Crystal record: Pb4MgTeSe4 (I4/m)

This crystal was modelled from Pb4CdTe5 (I4/m; itself made from PbTe by substitution) by replacing 80% of the Te by Se in an ordered pattern, then replacing Cd by Mg.

How was it computed?
r2SCAN: meta-GGA DFT (our DFT code), gave the structure
HSE06: hybrid DFT (VASP), at the r2SCAN geometry
PBEsol: plane-wave DFT (our DFT code), relaxed for itself

Computing times, on virtual CPUs of a shared AMD EPYC server
Method | k-points | One run
r2SCAN (our DFT code) | 6×6×6 | 1.8 min on 1 CPU
PBEsol (our DFT code) | 6×6×6 | 62 s on 1 CPU
TM (VASP) | 6×6×6 | not given
r2SCAN+SOC (our DFT code) | 6×6×6 | 4.8 min on 8 CPUs
HSE06 (VASP) | 6×6×6 | not given
One run is the wall time to compute the 10-atom cell from scratch, at fixed geometry with those k-points, plus any analysis of its bands, orbitals and charges, which differs between methods. HSE06 (VASP) takes its exact exchange from every second k-point along each axis.

Spin-orbit coupling is left out of the properties listed below, though the crystal holds Pb and Te.

Where are the atoms?
data_Pb4MgTeSe4
_symmetry_space_group_name_H-M 'I4/m'
_symmetry_Int_Tables_number 87
_cell_length_a 9.714
_cell_length_b 9.714
_cell_length_c 6.144
_cell_angle_alpha 90
_cell_angle_beta 90
_cell_angle_gamma 90
loop_
_atom_site_label
_atom_site_fract_x
_atom_site_fract_y
_atom_site_fract_z
Mg1 0 0 0.5
Se1 0.4002 0.2273 0
Te1 0 0 0
Pb1 0.1088 0.3069 0

Mg has 4 Se at 2.82 and 2 Te at 3.07 Å.

What does the calculation predict?
Property | r2SCAN | HSE06 | PBEsol
Band gap (eV) | 1.15 | 1.34 | 0.69
Formation energy (eV/atom) | −0.751 | n/a | −0.603
Volume per atom (Å³) | 28.99 | n/a | 27.92
Bulk modulus (GPa) | n/a | n/a | 49
Harmonic-mean electron mass (m_e) | 0.200 | n/a | 0.166
Harmonic-mean hole mass (m_e) | 0.29 | n/a | 0.26

In r2SCAN the gap is indirect; the valence edge is mainly Se p and Te p; the conduction edge is mainly Pb p. The tight-binding model GFN1-xTB disagrees on the bulk modulus, giving 77 GPa.

What is known of its stability?
At 0 K, r2SCAN finds no imaginary vibration at the zone centre.